CdSnSSe (P63mc)

The starting structure is that of InSe (P6_3/mmc), with half of the Se replaced by S and In replaced by equal parts of Cd and Sn in one ordered arrangement.

We optimised the atoms and lattice with plane-wave r2SCAN+rVV10 in VASP, keeping the symmetry. We then ran the hybrid HSE06 (VASP) on the result. For comparison we relaxed it with rev-vdW-DF2 (VASP).

Computing times, on virtual CPUs of a shared Intel Xeon server
Method | k-points | One run
r2SCAN+rVV10 (VASP) | 7×7×2 | 6.2 min on 2 CPUs
rev-vdW-DF2 (VASP) | 7×7×2 | 2.4 min on 2 CPUs
MS0 (VASP) | 7×7×2 | 6.9 min on 1 CPU
r2SCAN+SOC (VASP) | 7×7×2 | 24 min on 4 CPUs
DD-RSH-CAM (VASP) | 4×4×1 | 2.9 min on 4 CPUs
HSE06 (VASP) | 4×4×1 | 2.1 min on 4 CPUs
HSE06+BSE (VASP) | 8×8×2 | 31 min on 16 CPUs
One run is the wall time to compute the 8-atom cell from scratch, at fixed geometry with those k-points, plus any analysis of its bands, orbitals and charges, which differs between methods. One run of DD-RSH-CAM (VASP) leaves out the run for its permittivity. The time of a method with +BSE in its name includes its semilocal bands and screening, but not the run whose gap it borrows.

A machine-learned potential finds that this structure, once disturbed, distorts and gains at least 149 meV per atom. The formation energy's elemental references include the S8 molecule. Optical values are for the mean permittivity over polarisations, from direct transitions, broadened by 0.1 eV or more, and lack excitons, local fields and phonons. They have a k-mesh of their own (12×12×4), which can leave them a few per cent off. For HSE06 they come from the transitions of r2SCAN+rVV10, all moved by the difference between the direct gaps, which can jump by a few tenths of an eV where that gap changes its k-point or its bands. The onset of absorption is not the band gap. In tests on known crystals, it was typically 23% too low in PBEsol and 8% too low in r2SCAN, but 9% too high with the hybrid HSE06.

The crystal is hexagonal (P63mc). Its primitive cell in fractional coordinates:
a, b, c = 4.147, 4.147, 15.657 Å; α, β, γ = 90°, 90°, 120°
S 0.6667 0.3333 0.4123
S 0.3333 0.6667 0.9123
Se 0.3333 0.6667 0.5965
Se 0.6667 0.3333 0.0965
Cd 0.6667 0.3333 0.6523
Cd 0.3333 0.6667 0.1523
Sn 0.3333 0.6667 0.3389
Sn 0.6667 0.3333 0.8389

Band gap (eV): r2SCAN+rVV10 gives 0.62, HSE06 gives 0.92, rev-vdW-DF2 gives 0.62
Formation energy (eV/atom): r2SCAN+rVV10 gives −0.378, rev-vdW-DF2 gives −0.336
Volume per atom (Å³): r2SCAN+rVV10 gives 29.14, rev-vdW-DF2 gives 29.77
Onset of strong absorption (10 per μm), in eV: r2SCAN+rVV10 gives 1.76, HSE06 gives 1.97, rev-vdW-DF2 gives 1.57
Reflectance at 589 nm (%): r2SCAN+rVV10 gives 26.9, HSE06 gives 28.6, rev-vdW-DF2 gives 29.3
Refractive index at 589 nm: r2SCAN+rVV10 gives 2.95, HSE06 gives 3.17, rev-vdW-DF2 gives 3.12

In r2SCAN+rVV10 the valence edge is mainly Se p.